NbMoSi4 (Cmmm)

This crystal was modelled from WMoSi4 (Cmmm; itself made from WSi2 by substitution) by replacing W by Nb.

We optimised the atoms and lattice with plane-wave PBE in Quantum ESPRESSO, keeping the symmetry. For comparison we relaxed it with the machine-learned potential PET-OMat-S.

Computing times, on virtual CPUs of a shared server
Method | k-points | One run
PBE (Quantum ESPRESSO) | 9×9×8 | 2.1 min on 6 CPUs
PET-OMat-S | n/a | under 1 s on 1 CPU
One run is the wall time to compute the 6-atom cell from scratch, at fixed geometry with those k-points, plus any analysis of its bands, orbitals and charges, which differs between methods.

The density of states is a broadened average over interpolated bands, and can be 20% or more from the value at the Fermi level itself.

data_NbMoSi4
_symmetry_space_group_name_H-M 'Cmmm'
_symmetry_Int_Tables_number 65
_cell_length_a 4.601
_cell_length_b 8.051
_cell_length_c 4.6
_cell_angle_alpha 90
_cell_angle_beta 90
_cell_angle_gamma 90
loop_
_atom_site_label
_atom_site_fract_x
_atom_site_fract_y
_atom_site_fract_z
Si1 0 0.3336 0
Si2 0 0.1664 0.5
Mo1 0 0 0
Nb1 0 0.5 0.5

Method | Formation energy (eV/atom) | Volume per atom (Å³) | Bulk modulus (GPa) | Density of states at E_F (states/eV per atom)
PBE | −0.467 | 14.20 | n/a | 0.29
PET-OMat-S | −0.456 | 14.18 | 185 | n/a

It has no band gap in PBE, and the states at the Fermi level are mainly Nb d and Mo d.

At 0 K, PET-OMat-S finds no imaginary vibration in a supercell of 48 atoms.